Relaxed structures: CeCu2In

One point defect at a time was put into CeCu2In: In vacancy; Cu-on-Ce antisite; In-on-Ce antisite. The perfect cell has 32 atoms. Its lattice was held, and the atoms relaxed.

A neutral In vacancy in CeCu2In (Fm-3m), 32-atom cell, spin-polarized, relaxed in PBEsol:
{"group": "Fm-3m", "cell": {"a": 13.27}, "sites": [["Ce", "8c", 0.25, 0.25, 0.25], ["Ce", "24e", 0, 0, 0.2539], ["Cu", "32f", 0.1233, 0.1233, 0.1233], ["Cu", "32f", 0.1285, 0.1285, 0.3715], ["In", "4a", 0, 0, 0], ["In", "24d", 0, 0.25, 0.25]]}

A neutral Cu-on-Ce antisite in CeCu2In (Fm-3m), 32-atom cell, spin-polarized, relaxed in PBEsol:
{"group": "Fm-3m", "cell": {"a": 13.27}, "sites": [["Ce", "4b", 0, 0, 0.5], ["Ce", "24d", 0, 0.25, 0.25], ["Cu", "4a", 0, 0, 0], ["Cu", "32f", 0.1049, 0.1049, 0.1049], ["Cu", "32f", 0.1267, 0.1267, 0.3733], ["In", "8c", 0.25, 0.25, 0.25], ["In", "24e", 0, 0, 0.2545]]}
